Orthorhombic PdPt2Ni2 from first principles

PdPt2Ni2 was modelled from CoPt2Ni2 (Imm2; itself made from Ni by substitution) by replacing Co by Pd.

Structure relaxed by PBEsol in the program VASP. Also run on that structure: r2SCAN+rVV10 (VASP) and all-electron LDA (FLEUR). Relaxed separately: the machine-learned potential PET-OMat-S.

Computing times, on virtual CPUs of a shared server
Method | k-points | One run
PBEsol (VASP) | 14×14×14 | not given
LDA (FLEUR) | 14×14×14 | 24 min on 8 CPUs
r2SCAN+rVV10 (VASP) | 14×14×14 | not given
PET-OMat-S | n/a | under 1 s on 1 CPU
One run is the wall time to compute the 5-atom cell from scratch, at fixed geometry with those k-points, plus any analysis of its bands, orbitals and charges, which differs between methods.

The density of states is a broadened average over interpolated bands, and can be 20% or more from the value at the Fermi level itself. Bulk PdPt2Ni2 was computed with parallel spins. At its relaxed geometry under PBEsol, the lower of two antiparallel starts ends about 25 meV per magnetic atom higher, and no other order was tried.

data_PdPt2Ni2
_symmetry_space_group_name_H-M 'Imm2'
_symmetry_Int_Tables_number 44
_cell_length_a 2.688
_cell_length_b 3.723
_cell_length_c 13.268
_cell_angle_alpha 90
_cell_angle_beta 90
_cell_angle_gamma 90
loop_
_atom_site_label
_atom_site_fract_x
_atom_site_fract_y
_atom_site_fract_z
Pd1 0 0 0.8095
Ni1 0 0 0.998
Ni2 0 0 0.4023
Pt1 0 0 0.5893
Pt2 0 0 0.2009

Property | Method and value
Formation energy (eV/atom) | PBEsol gives −0.002, PET-OMat-S gives −0.020
Spin moment per atom (μB) | PBEsol gives 0.48, r2SCAN+rVV10 gives 0.57, LDA gives 0.38
Volume per atom (Å³) | PBEsol gives 13.28, PET-OMat-S gives 13.80
Bulk modulus (GPa) | PET-OMat-S gives 205
Density of states at E_F (states/eV per atom) | PBEsol gives 1.61, r2SCAN+rVV10 gives 1.03, LDA gives 1.83

It has no band gap in PBEsol, and the states at the Fermi level are mainly Ni d and Pt d.

At 0 K, PET-OMat-S finds no imaginary vibration in a supercell of 40 atoms.